Crystal record: ScB5P6 (P-62m)

This crystal was built from AlB5N6 (P-62m; itself made from BN by substitution) by replacing N by P, then replacing Al by Sc.

Method
PBE+D3(BJ): plane-wave DFT (VASP), gave the structure

Computing times, on virtual CPUs of a shared server
Method | k-points | One run
PBE+D3(BJ) (VASP) | 7×7×5 | not given
r2SCAN (Quantum ESPRESSO) | 7×7×5 | 6.8 min on 4 CPUs
One run is the wall time to compute the 12-atom cell from scratch, at fixed geometry with those k-points, plus any analysis of its bands, orbitals and charges, which differs between methods.

A machine-learned potential finds that this structure, once disturbed, distorts and gains at least 340 meV per atom. The density of states is a broadened average over interpolated bands, and can be 20% or more from the value at the Fermi level itself. The formation energy's elemental references include orthorhombic P.

Properties
Property | PBE+D3(BJ)
Formation energy (eV/atom) | 0.200
Volume per atom (Å³) | 15.46
Density of states within 0.4 eV of E_F (states/eV per atom) | 0.17

It has no band gap in PBE+D3(BJ). The tight-binding model GFN1-xTB disagrees on the density of states within 0.4 eV of E_F, giving 0.58 states/eV per atom.

Stability
In PBE+D3(BJ) it is unstable against its elements.

Structure
The crystal is hexagonal, P-62m (No. 189), with a = 5.890 Å, c = 6.175 Å. Its sites are B 2c (1/3, 2/3, 0), 2d (1/3, 2/3, 1/2), 1a (0, 0, 0); P 3g (0, 0.4004, 1/2), 3f (0, 0.6676, 0); Sc 1b (0, 0, 1/2).